Computed properties of Lu2Cl3I3 (P-6)

Lu2Cl3I3 was derived from La2Cl3I3 (P-6) by replacing La by Lu.

Method
The DFT code relaxed the cell in PBEsol, with the DFT code's soft PAW datasets, plane waves to 420 eV, Gaussian smearing of 0.02 eV. That geometry also served for the hybrid HSE06. A copy was also relaxed with the machine-learned potential PET-MAD-S 1.6.

Computing times, on virtual CPUs of a shared AMD EPYC server
Method | k-points | One run
PBEsol | 4×4×6 | 23 s on 1 CPU
r2SCAN | 4×4×6 | 32 s on 1 CPU
DD-RSH-CAM | 2×2×3 | 78 s on 1 CPU
HSE06 | 2×2×4 | 72 s on 1 CPU
PET-MAD-S 1.6 | n/a | under 1 s on 1 CPU
One run is the wall time to compute the 8-atom cell from scratch, at fixed geometry with those k-points, plus any analysis of its bands, orbitals and charges, which differs between methods. One run of DD-RSH-CAM leaves out the run for its permittivity. Semilocal runs correct the energies, forces and stresses of HSE06 for a coarse k-mesh, and a single run's time leaves them out.

The cell's proportions changed by 33% as it relaxed. A machine-learned potential finds that this structure, once disturbed, distorts and gains at least 49 meV per atom. Spin-orbit coupling is left out of the properties listed below, though the crystal holds I. The formation energy's elemental references include the I2 molecule. The HSE06 k-mesh is coarse, which can put its gap about 0.05 eV off.

Structure
The crystal is hexagonal (P-6). Its primitive cell in POSCAR format:
Lu2Cl3I3
1.0
8.9641 0 0
-4.482 7.7631 0
0 0 3.7375
Cl I Lu
3 3 2
Direct
0.9685 0.776 0.5
0.8075 0.0315 0.5
0.224 0.1925 0.5
0.0538 0.4476 0
0.3938 0.9462 0
0.5524 0.6062 0
0 0 0
0.3333 0.6667 0.5

Properties
Property | Method and value
Band gap (eV) | PBEsol gives 1.99, HSE06 gives 3.02
Formation energy (eV/atom) | PBEsol gives −1.850, PET-MAD-S 1.6 gives −2.054
Volume per atom (Å³) | PBEsol gives 32.51, PET-MAD-S 1.6 gives 34.22
Mean static permittivity | PBEsol gives 8.2
Bulk modulus (GPa) | PET-MAD-S 1.6 gives 14

In PBEsol the gap is direct; the valence edge is mainly I p; the conduction edge is mainly Lu d. The hybrid DD-RSH-CAM in a DFT program disagrees on the band gap, giving 4.02 eV.

Stability
At 0 K, PBEsol finds almost no stiffness against one strain, though r2SCAN in a DFT program finds no imaginary vibration at the zone centre.